Relaxed structures: Ca3Pd

The outermost plane of Ca on both faces of a (010) film of Ca3Pd was replaced by Sr, Ba or La. The film has 16 atoms in its cell. They relaxed, at the in-plane lattice that an earlier step gave it.

A (010) film of Ca3Pd, about 10 Å thick, relaxed in PBEsol:
16
Lattice="6.5387 0 0 0 7.6565 0 0 0 21.3163" pbc="T T F"
Ca 1.163 2.592 6.593
Ca 2.106 6.42 6.593
Ca 4.3 3.513 8.109
Ca 5.508 7.341 8.109
Pd 2.85 0.947 8.394
Pd 0.419 4.776 8.394
Ca 1.046 2.501 10.095
Ca 2.223 6.329 10.095
Ca 4.316 1.327 11.221
Ca 5.492 5.156 11.221
Pd 6.12 2.881 12.923
Pd 3.688 6.709 12.923
Ca 1.03 0.315 13.208
Ca 2.239 4.143 13.208
Ca 4.432 1.236 14.723
Ca 5.376 5.064 14.723

A (010) film of Ca3Pd, about 10 Å thick, with Sr for the outermost Ca, relaxed in PBEsol:
16
Lattice="6.5387 0 0 0 7.6565 0 0 0 21.1299" pbc="T T F"
Sr 1.057 2.615 6.282
Sr 2.212 6.443 6.282
Ca 4.255 3.517 8.083
Ca 5.553 7.345 8.083
Pd 2.874 0.959 8.314
Pd 0.395 4.787 8.314
Ca 1.029 2.502 9.973
Ca 2.24 6.33 9.973
Ca 4.299 1.327 11.157
Ca 5.509 5.155 11.157
Pd 6.144 2.87 12.816
Pd 3.664 6.698 12.816
Ca 0.986 0.311 13.047
Ca 2.284 4.139 13.047
Sr 4.327 1.213 14.847
Sr 5.481 5.042 14.847

A (010) film of Ca3Pd, about 10 Å thick, with Ba for the outermost Ca, relaxed in PBEsol:
16
Lattice="6.5387 0 0 0 7.6565 0 0 0 21.1299" pbc="T T F"
Ba 0.953 2.708 6.144
Ba 2.316 6.537 6.144
Ca 4.205 3.537 8.123
Ca 5.603 7.365 8.123
Pd 2.868 0.959 8.315
Pd 0.402 4.787 8.315
Ca 1.013 2.498 9.964
Ca 2.256 6.326 9.964
Ca 4.283 1.331 11.166
Ca 5.525 5.159 11.166
Pd 6.137 2.869 12.815
Pd 3.671 6.698 12.815
Ca 0.936 0.292 13.007
Ca 2.334 4.12 13.007
Ba 4.223 1.12 14.986
Ba 5.585 4.948 14.986

A (010) film of Ca3Pd, about 10 Å thick, with La for the outermost Ca, relaxed in PBEsol:
16
Lattice="6.5387 0 0 0 7.6565 0 0 0 21.1299" pbc="T T F"
La 1.172 2.603 6.485
La 2.097 6.431 6.485
Ca 4.296 3.593 7.952
Ca 5.512 7.421 7.952
Pd 2.702 0.903 8.209
Pd 0.567 4.731 8.209
Ca 1.051 2.481 10.063
Ca 2.219 6.309 10.063
Ca 4.32 1.348 11.067
Ca 5.488 5.176 11.067
Pd 5.972 2.925 12.92
Pd 3.836 6.753 12.92
Ca 1.026 0.235 13.178
Ca 2.243 4.063 13.178
La 4.442 1.225 14.645
La 5.366 5.054 14.645
